Relaxed structures: In5Sn

One point defect at a time was put into strained In5Sn: In vacancy (next to 10 In and 2 Sn); Sn-on-In antisite (next to 10 In and 2 Sn); O interstitial. The perfect cell has 24 atoms. Its lattice was held, and the atoms relaxed.

In5Sn (R32), under +2% of biaxial strain in the (0001) plane, relaxed in PBEsol:
{"group": "R32", "cell": {"a": 5.919, "c": 15.584}, "sites": [["In", "6c", 0, 0, 0.333], ["In", "9e", 0, 0.6674, 0.5], ["Sn", "3a", 0, 0, 0]]}

A neutral In vacancy (next to 10 In and 2 Sn) in In5Sn (R32), under +2% of biaxial strain in the (0001) plane, 24-atom cell, relaxed in PBEsol:
23
Lattice="5.9195 3.4176 5.1945 -5.9195 3.4176 5.1945 0 -6.8352 5.1945" pbc="T T T"
In 1.946 0.01 2.608
In -0.975 1.669 2.644
Sn 3.004 -1.632 5.195
In -3 1.726 5.221
In 2.914 1.742 5.187
Sn 5.911 3.403 5.195
In -0.056 -3.367 5.305
Sn -2.902 -1.697 5.317
In -0.043 -0.06 5.306
In 1.982 -3.439 7.704
In -0.962 1.741 7.738
In 1.989 0.038 7.846
In 4.923 1.685 7.785
In 1.983 3.435 7.792
In -1.002 5.106 7.799
In -3.969 -0.003 7.88
Sn -0.018 -3.362 10.267
In -2.888 -1.732 10.278
In -0.031 -0.067 10.277
In 2.995 -1.735 10.363
In 0.052 3.395 10.397
In 1.933 -0.01 12.939
In -0.964 1.691 12.975

A neutral Sn-on-In antisite (next to 10 In and 2 Sn) in In5Sn (R32), under +2% of biaxial strain in the (0001) plane, 24-atom cell, relaxed in PBEsol:
24
Lattice="5.9195 3.4176 5.1945 -5.9195 3.4176 5.1945 0 -6.8352 5.1945" pbc="T T T"
Sn 0.01 -6.817 5.195
In 0.01 -3.413 5.186
Sn 2.964 -1.701 5.195
In 0 -0.001 5.176
In -2.956 1.709 5.2
In 2.952 1.715 5.199
Sn -0.007 3.42 5.21
In -0.991 -5.124 7.789
In -3.942 -3.42 7.795
In 1.972 -3.407 7.797
Sn -0.997 -1.728 7.792
In 4.926 -1.708 7.791
In -3.936 0.004 7.787
In 1.955 -0.011 7.783
In -0.987 1.688 7.8
In 4.933 1.701 7.776
In -3.942 3.412 7.792
In 1.98 3.429 7.792
In -0.994 5.122 7.807
In -2.961 -1.698 10.397
In 2.958 -1.706 10.383
In -0.001 -0.001 10.407
Sn 2.965 1.704 10.374
In 0.009 3.414 10.385

A neutral O interstitial in In5Sn (R32), under +2% of biaxial strain in the (0001) plane, 24-atom cell, relaxed in PBEsol:
25
Lattice="5.9195 3.4176 5.1945 -5.9195 3.4176 5.1945 0 -6.8352 5.1945" pbc="T T T"
In -1.064 1.568 2.542
In 1.875 0.081 2.551
In 0.101 -3.461 5.214
Sn 2.87 -1.491 5.167
In -0.103 -0.093 5.196
In -3.023 1.615 5.162
In 2.874 1.78 5.247
Sn -0.111 3.325 5.185
Sn -2.898 -1.875 5.266
In 4.973 1.582 7.749
In -3.876 0.073 7.791
In -1.036 1.787 7.782
In 1.976 3.307 7.832
In 1.876 -3.378 7.853
In -3.746 -3.312 7.878
In -0.901 -1.611 7.89
In 1.997 -0.042 7.86
Sn -5.779 -3.404 10.261
In -0.023 3.466 10.334
In 3.026 -1.746 10.402
In 0.036 0.104 10.44
In -2.859 -1.549 10.458
O 0.895 -1.869 11.491
In -0.959 1.687 12.929
In -1.052 -1.671 13.016
